Relaxed structures: Y2HfN3

One point defect at a time was put into Y2HfN3: N vacancy (next to 3 Hf and 3 Y); Y-on-Hf antisite; C interstitial. The perfect cell has 24 atoms. Its lattice was held, and the atoms relaxed.

Y2HfN3 (P-3m1), relaxed in PBEsol:
{"group": "P-3m1", "cell": {"a": 3.322, "c": 8.247}, "sites": [["Hf", "1a", 0, 0, 0], ["N", "1b", 0, 0, 0.5], ["N", "2d", "1/3", "2/3", 0.8524], ["Y", "2d", "1/3", "2/3", 0.3305]]}

Y2HfN3 (P-3m1), relaxed in r2SCAN+rVV10+SOC:
{"group": "P-3m1", "cell": {"a": 3.337, "c": 8.288}, "sites": [["Hf", "1a", 0, 0, 0], ["N", "1b", 0, 0, 0.5], ["N", "2d", "1/3", "2/3", 0.1469], ["Y", "2d", "1/3", "2/3", 0.6695]]}

A neutral N vacancy (next to 3 Hf and 3 Y) in Y2HfN3 (P-3m1), 24-atom cell, relaxed in r2SCAN:
{"group": "P3m1", "cell": {"a": 6.691, "c": 8.307}, "sites": [["Hf", "1b", "1/3", "2/3", 0.9988], ["Hf", "3d", 0.3449, 0.1724, 0.0044], ["N", "1b", "1/3", "2/3", 0.5045], ["N", "1c", "2/3", "1/3", 0.1479], ["N", "3d", 0.0002, 0.5001, 0.8531], ["N", "3d", 0.1666, 0.3332, 0.1456], ["N", "3d", 0.3316, 0.1658, 0.5007], ["Y", "1a", 0, 0, 0.3287], ["Y", "1c", "2/3", "1/3", 0.6701], ["Y", "3d", 0.169, 0.338, 0.6656], ["Y", "3d", 0.5, 0.0001, 0.3298]]}

A neutral N vacancy (next to 3 Hf and 3 Y) in Y2HfN3 (P-3m1), 24-atom cell, relaxed in PBEsol:
{"group": "P3m1", "cell": {"a": 6.644, "c": 8.247}, "sites": [["Hf", "1b", "1/3", "2/3", 0.9989], ["Hf", "3d", 0.3449, 0.1724, 0.0049], ["N", "1b", "1/3", "2/3", 0.5049], ["N", "1c", "2/3", "1/3", 0.1482], ["N", "3d", 0.1664, 0.3328, 0.1459], ["N", "3d", 0.3315, 0.1658, 0.5011], ["N", "3d", 0.5001, 0.0002, 0.8523], ["Y", "1a", 0, 0, 0.3286], ["Y", "1c", "2/3", "1/3", 0.6699], ["Y", "3d", 0, 0.5, 0.3296], ["Y", "3d", 0.1691, 0.3382, 0.6652]]}

A neutral N vacancy (next to 3 Hf and 3 Y) in Y2HfN3 (P-3m1), 24-atom cell, relaxed in r2SCAN+rVV10+SOC:
{"group": "P3m1", "cell": {"a": 6.673, "c": 8.288}, "sites": [["Hf", "1b", "1/3", "2/3", 0.9988], ["Hf", "3d", 0.3445, 0.1723, 0.0043], ["N", "1b", "1/3", "2/3", 0.5045], ["N", "1c", "2/3", "1/3", 0.1479], ["N", "3d", 0.0002, 0.5001, 0.853], ["N", "3d", 0.1666, 0.3331, 0.1456], ["N", "3d", 0.3317, 0.1658, 0.5007], ["Y", "1a", 0, 0, 0.3286], ["Y", "1c", "2/3", "1/3", 0.6701], ["Y", "3d", 0.1689, 0.3378, 0.6659], ["Y", "3d", 0.5, 0, 0.3297]]}

A neutral Y-on-Hf antisite in Y2HfN3 (P-3m1), 24-atom cell, relaxed in r2SCAN:
{"group": "P-3m1", "cell": {"a": 6.691, "c": 8.307}, "sites": [["Hf", "3e", 0, 0.5, 0], ["N", "1b", 0, 0, 0.5], ["N", "2d", "1/3", "2/3", 0.1479], ["N", "3f", 0, 0.5, 0.5], ["N", "6i", 0.1734, 0.3468, 0.8486], ["Y", "1a", 0, 0, 0], ["Y", "2d", "1/3", "2/3", 0.6677], ["Y", "6i", 0.1671, 0.3341, 0.3313]]}

A neutral Y-on-Hf antisite in Y2HfN3 (P-3m1), 24-atom cell, relaxed in PBEsol:
{"group": "P-3m1", "cell": {"a": 6.644, "c": 8.247}, "sites": [["Hf", "3e", 0, 0.5, 0], ["N", "1b", 0, 0, 0.5], ["N", "2d", "1/3", "2/3", 0.1484], ["N", "3f", 0, 0.5, 0.5], ["N", "6i", 0.1732, 0.3464, 0.8481], ["Y", "1a", 0, 0, 0], ["Y", "2d", "1/3", "2/3", 0.6675], ["Y", "6i", 0.167, 0.334, 0.3311]]}

A neutral Y-on-Hf antisite in Y2HfN3 (P-3m1), 24-atom cell, relaxed in r2SCAN+rVV10+SOC:
{"group": "P-3m1", "cell": {"a": 6.673, "c": 8.288}, "sites": [["Hf", "3e", 0, 0.5, 0], ["N", "1b", 0, 0, 0.5], ["N", "2d", "1/3", "2/3", 0.1479], ["N", "3f", 0, 0.5, 0.5], ["N", "6i", 0.1734, 0.3468, 0.8486], ["Y", "1a", 0, 0, 0], ["Y", "2d", "1/3", "2/3", 0.6676], ["Y", "6i", 0.167, 0.3341, 0.3311]]}

A neutral C interstitial in Y2HfN3 (P-3m1), 24-atom cell, relaxed in r2SCAN:
25
Lattice="6.6908 0 0 -3.3454 5.7944 0 0 0 8.3074" pbc="T T T"
Hf 0.104 0.105 0.015
Hf -1.53 2.935 0.015
Hf 3.452 0.061 0.079
Hf 1.917 3.038 0.135
N 5.116 1.022 1.258
N 3.528 3.968 1.303
N 1.845 0.983 1.366
N 0.101 4.003 1.366
Y 0.071 1.973 2.791
Y 3.408 1.971 2.791
Y -1.611 4.864 2.794
Y 1.738 4.863 2.791
N 0.024 0.005 4.161
N -1.657 2.915 4.161
N 1.721 2.925 4.213
N -0.034 5.775 4.156
Y 4.869 0.879 5.47
Y 1.648 1.007 5.636
Y 0.024 3.821 5.636
Y 3.386 3.886 5.611
N -0.435 1.68 6.702
N -1.589 4.877 7.13
N 3.439 1.988 7.178
N 1.768 4.882 7.178
C 0.48 2.209 7.441

A neutral C interstitial in Y2HfN3 (P-3m1), 24-atom cell, relaxed in PBEsol:
25
Lattice="6.6441 0 0 -3.3221 5.754 0 0 0 8.2473" pbc="T T T"
Hf 0.105 0.096 0.023
Hf -1.526 2.92 0.023
Hf 3.427 0.06 0.074
Hf 1.914 3.023 0.146
N 5.079 1.014 1.254
N 3.51 3.944 1.3
N 1.825 0.978 1.355
N 0.099 3.968 1.355
Y 0.07 1.959 2.769
Y 3.383 1.956 2.77
Y -1.601 4.83 2.774
Y 1.725 4.829 2.77
N 0.024 0.006 4.134
N -1.643 2.895 4.134
N -0.037 5.733 4.123
N 1.708 2.904 4.183
Y 4.832 0.872 5.426
Y 1.641 0.998 5.591
Y 0.024 3.8 5.591
Y 3.362 3.859 5.573
N -0.43 1.67 6.653
N 3.414 1.973 7.119
N -1.58 4.842 7.075
N 1.754 4.847 7.119
C 0.48 2.195 7.386

A neutral C interstitial in Y2HfN3 (P-3m1), 24-atom cell, relaxed in r2SCAN+rVV10+SOC:
25
Lattice="6.6733 0 0 -3.3367 5.7793 0 0 0 8.2879" pbc="T T T"
Hf 0.104 0.105 0.016
Hf -1.525 2.927 0.016
Hf 3.442 0.061 0.077
Hf 1.913 3.031 0.138
N 5.103 1.02 1.255
N 3.519 3.958 1.3
N 1.838 0.98 1.362
N 0.1 3.991 1.362
Y 0.071 1.968 2.784
Y 3.399 1.966 2.783
Y -1.608 4.851 2.787
Y 1.733 4.85 2.783
N -0.035 5.759 4.145
N 0.024 0.006 4.152
N -1.652 2.907 4.152
N 1.717 2.918 4.203
Y 4.854 0.876 5.457
Y 1.645 1.005 5.623
Y 0.024 3.812 5.623
Y 3.377 3.876 5.6
N -0.434 1.676 6.687
N -1.585 4.864 7.114
N 3.43 1.982 7.161
N 1.763 4.869 7.161
C 0.48 2.204 7.425
